Computed properties of MnCr4Al (F-43m)

MnCr4Al was derived from WCr4Al (F-43m) by replacing W by Mn.

Method
Our DFT code relaxed the cell in r2SCAN, with our DFT code's soft PAW datasets, plane waves to 500 eV, Gaussian smearing of 0.1 eV. A copy was also relaxed with PBEsol (our DFT code) and the machine-learned potential PET-OMat-S.

Computing times, on virtual CPUs of a shared Intel Xeon server
Method | k-points | One run
r2SCAN (our DFT code) | 9×9×9 | 96 s on 1 CPU
r2SCAN (VASP) | 9×9×9 | not given
PBEsol (our DFT code) | 9×9×9 | 56 s on 1 CPU
MGGAC (VASP) | 9×9×9 | not given
RPA@PBEsol (VASP) | n/a | not given
PET-OMat-S | n/a | under 1 s on 1 CPU
PBEsol+DMFT (w2dynamics) | 16×16×16 | not given
One run is the wall time to compute the 6-atom cell from scratch, at fixed geometry with those k-points, plus any analysis of its bands, orbitals and charges, which differs between methods. The RPA's time for a cell covers about twenty starts of its program, on the primitive cell and several k-meshes, which count as one run. DMFT's k-points and times are for primitive cells, which can have fewer atoms, and one run covers its bands and all the iterations of its loop.

r2SCAN tends to overstate a metal's moments. The formation energy's elemental references include antiferromagnetic fcc Mn. The density of states is a broadened average over interpolated bands, and can be 20% or more from the value at the Fermi level itself. Bulk MnCr4Al was computed with parallel spins. At its relaxed geometry under PBEsol, the lower of two antiparallel starts ends about 40 meV per magnetic atom higher, and no other order was tried. That test may not hold for r2SCAN, which finds much larger moments.

Properties
Property | r2SCAN | PBEsol | PET-OMat-S
Formation energy (eV/atom) | 0.278 | 0.103 | 0.078
Spin moment per atom (μB) | 0.24 | 0.23 | n/a
Volume per atom (Å³) | 12.39 | 11.94 | 12.39
Bulk modulus (GPa) | n/a | n/a | 182
Density of states at E_F (states/eV per atom) | 0.71 | 0.85 | n/a
Highest phonon at Γ (cm⁻¹) | n/a | 405 | 391

It has no band gap in r2SCAN, and the states at the Fermi level are mainly Cr d. The hybrid HSE06 in our DFT code has no result, as its electronic state failed the program's own checks. Dynamical mean-field theory (PBEsol+DMFT in w2dynamics; U = 4.5 eV and J = 0.7 eV on Cr d; U = 6 eV and J = 0.76 eV on Mn d) describes the paramagnet at 600 K. Such results depend on U and J. The paramagnet is a metal whose quasiparticles are damped, so its mass enhancement is rough. It has a mass enhancement of 2.3 and unscreened d moments of up to 1.8 μB.

Stability
At 0 K, PBEsol finds no imaginary vibration at the zone centre. In r2SCAN it is unstable against its elements. The RPA's numerical error is about 5 meV per atom in a crystal with a clear gap and 15 in one without (40 in a magnetic metal), or at times three times that, so it doesn't resolve smaller differences. Its formation energies count from magnetic elements whose own energies can be 0.1 to 0.2 eV per atom off. In RPA@PBEsol (VASP), at the r2SCAN geometry and so with some strain energy, this crystal's formation energy from the elements is 0.132 eV/atom.

Structure
The crystal is cubic (F-43m). Its primitive cell in POSCAR format:
MnCr4Al
1.0
0 3.3373 3.3373
3.3373 0 3.3373
3.3373 3.3373 0
Al Cr Mn
1 4 1
Direct
0.75 0.75 0.75
0.376 0.8719 0.376
0.376 0.376 0.8719
0.376 0.376 0.376
0.8719 0.376 0.376
0 0 0